Computed properties of Ti5Ga3 (Cmmm)

This crystal was derived from Ti5Al3 (Cmmm) by replacing Al by Ga.

We optimised the atoms and lattice with plane-wave r2SCAN in our DFT code, keeping the symmetry. We then ran the hybrid HISS+SOC (our DFT code) on the result. For comparison we relaxed it with the hybrid HSE06 (our DFT code) and PBEsol (our DFT code).

Computing times, on virtual CPUs of a shared AMD EPYC server
Method | k-points | One run
r2SCAN (our DFT code) | 6×6×9 | 51 s on 1 CPU
r2SCAN (VASP) | 6×6×9 | not given
PBEsol (our DFT code) | 6×6×9 | 35 s on 1 CPU
rSCAN (VASP) | 6×6×9 | not given
TM (VASP) | 6×6×9 | not given
HISS+SOC (our DFT code) | 5×5×7 | 4.8 min on 12 CPUs
HSE06 (our DFT code) | 5×5×7 | 44 s on 4 CPUs
One run is the wall time to compute the 8-atom cell from scratch, at fixed geometry with those k-points, plus any analysis of its bands, orbitals and charges, which differs between methods.

The cell's proportions changed by 57% as it relaxed. HSE06 tends to make a metal's bands too wide and its moments too large, so a GGA is often nearer to measurement. HISS+SOC tends to make a metal's bands too wide and its moments too large, so a GGA is often nearer to measurement. HISS is a doubly range-separated hybrid on PBE, with exact exchange only at middle range. The density of states is a broadened average over interpolated bands, and can be 20% or more from the value at the Fermi level itself.

The crystal is orthorhombic (Cmmm). Its primitive cell in POSCAR format:
Ti5Ga3
1.0
4.5487 -3.1011 0
4.5487 3.1011 0
0 0 4.4973
Ga Ti
3 5
Direct
0.5 0.5 0
0.2246 0.2246 0.5
0.7754 0.7754 0.5
0 0 0
0 0.5 0
0.5 0 0
0.7276 0.2724 0.5
0.2724 0.7276 0.5

Formation energy (eV/atom): r2SCAN gives −0.436, HSE06 gives −0.407, PBEsol gives −0.434
Volume per atom (Å³): r2SCAN gives 15.86, HSE06 gives 15.86, PBEsol gives 15.48
Bulk modulus (GPa): PBEsol gives 128
Density of states at E_F (states/eV per atom): r2SCAN gives 0.85, HSE06 gives 0.56, PBEsol gives 0.87, HISS+SOC gives 0.46
Shear modulus (GPa): PBEsol gives 53
Debye temperature from elasticity (K): PBEsol gives 398
Highest phonon at Γ (cm⁻¹): PBEsol gives 287

It has no band gap in r2SCAN, and the states at the Fermi level are mainly Ti d. It has none in HISS+SOC or HSE06 either. The machine-learned potential PET-OMAD-S disagrees on the shear modulus, giving 29 GPa.

At 0 K, PBEsol finds no imaginary vibration at the zone centre, though the machine-learned potential PET-OMAD-S finds it unstable, with imaginary vibration at the zone centre (down to 35i cm⁻¹).